Relaxed structures: ScRhCuSi2

In ScRhCuSi2, a fraction x of the Sc atoms was replaced by Hf. Every composition used one cell of 10 atoms with 2 of these sites, and the atoms and the lattice relaxed.

ScRhCuSi2 (F222), relaxed in r2SCAN+SOC (our DFT code):
{"group": "F222", "cell": {"a": 5.449, "b": 5.455, "c": 10.049}, "sites": [["Cu", "4c", 0.25, 0.25, 0.25], ["Rh", "4d", 0.25, 0.25, 0.75], ["Sc", "4a", 0, 0, 0], ["Si", "8g", 0, 0, 0.3863]]}

ScRhCuSi2 (F222), relaxed in HSEsol+SOC (our DFT code):
{"group": "F222", "cell": {"a": 5.417, "b": 5.419, "c": 9.957}, "sites": [["Cu", "4c", 0.25, 0.25, 0.25], ["Rh", "4d", 0.25, 0.25, 0.75], ["Sc", "4a", 0, 0, 0], ["Si", "8g", 0, 0, 0.386]]}

ScRhCuSi2 (F222), relaxed in AM05 (SIESTA):
{"group": "F222", "cell": {"a": 5.398, "b": 5.402, "c": 10.102}, "sites": [["Cu", "4c", 0.25, 0.25, 0.25], ["Rh", "4d", 0.25, 0.25, 0.75], ["Sc", "4a", 0, 0, 0], ["Si", "8g", 0, 0, 0.3875]]}

HfScRh2Cu2Si4 (C222), relaxed in PBEsol (our DFT code):
{"group": "C222", "cell": {"a": 5.336, "b": 10.19, "c": 5.335}, "sites": [["Cu", "4k", 0.25, 0.25, 0.7502], ["Hf", "2a", 0, 0, 0], ["Rh", "4k", 0.25, 0.25, 0.2483], ["Sc", "2c", 0, 0.5, 0.5], ["Si", "4g", 0, 0.3887, 0], ["Si", "4h", 0, 0.1117, 0.5]]}

HfScRh2Cu2Si4 (C222), relaxed in r2SCAN+SOC (our DFT code):
{"group": "C222", "cell": {"a": 5.373, "b": 10.18, "c": 5.374}, "sites": [["Cu", "4k", 0.25, 0.25, 0.7503], ["Hf", "2a", 0, 0, 0], ["Rh", "4k", 0.25, 0.25, 0.2481], ["Sc", "2c", 0, 0.5, 0.5], ["Si", "4g", 0, 0.3884, 0], ["Si", "4h", 0, 0.112, 0.5]]}

HfScRh2Cu2Si4 (C222), relaxed in HSE06 (our DFT code):
{"group": "C222", "cell": {"a": 5.374, "b": 10.192, "c": 5.373}, "sites": [["Cu", "4k", 0.25, 0.25, 0.7503], ["Hf", "2a", 0, 0, 0], ["Rh", "4k", 0.25, 0.25, 0.2483], ["Sc", "2c", 0, 0.5, 0.5], ["Si", "4g", 0, 0.3885, 0], ["Si", "4h", 0, 0.1119, 0.5]]}

HfScRh2Cu2Si4 (C222), relaxed in HSEsol+SOC (our DFT code):
{"group": "C222", "cell": {"a": 5.324, "b": 10.151, "c": 5.324}, "sites": [["Cu", "4k", 0.25, 0.25, 0.7504], ["Hf", "2a", 0, 0, 0], ["Rh", "4k", 0.25, 0.25, 0.2485], ["Sc", "2c", 0, 0.5, 0.5], ["Si", "4g", 0, 0.3886, 0], ["Si", "4h", 0, 0.1118, 0.5]]}

HfScRh2Cu2Si4 (C222), relaxed in AM05 (SIESTA):
{"group": "C222", "cell": {"a": 5.321, "b": 10.245, "c": 5.32}, "sites": [["Cu", "4k", 0.25, 0.25, 0.7504], ["Hf", "2a", 0, 0, 0], ["Rh", "4k", 0.25, 0.25, 0.2486], ["Sc", "2c", 0, 0.5, 0.5], ["Si", "4g", 0, 0.3896, 0], ["Si", "4h", 0, 0.1108, 0.5]]}

HfRhCuSi2 (F222), relaxed in r2SCAN (our DFT code):
{"group": "F222", "cell": {"a": 5.297, "b": 5.298, "c": 10.337}, "sites": [["Cu", "4d", 0.25, 0.25, 0.75], ["Hf", "4a", 0, 0, 0], ["Rh", "4c", 0.25, 0.25, 0.25], ["Si", "8g", 0, 0, 0.3896]]}

HfRhCuSi2 (started in F222), relaxed in PBEsol (our DFT code):
{"group": "I-4m2", "cell": {"a": 3.728, "c": 10.32}, "sites": [["Cu", "2c", 0, 0.5, 0.25], ["Hf", "2a", 0, 0, 0], ["Rh", "2d", 0, 0.5, 0.75], ["Si", "4e", 0, 0, 0.3897]]}

HfRhCuSi2 (F222), relaxed in AM05 (SIESTA):
{"group": "F222", "cell": {"a": 5.258, "b": 5.259, "c": 10.363}, "sites": [["Cu", "4c", 0.25, 0.25, 0.25], ["Hf", "4a", 0, 0, 0], ["Rh", "4d", 0.25, 0.25, 0.75], ["Si", "8g", 0, 0, 0.3905]]}
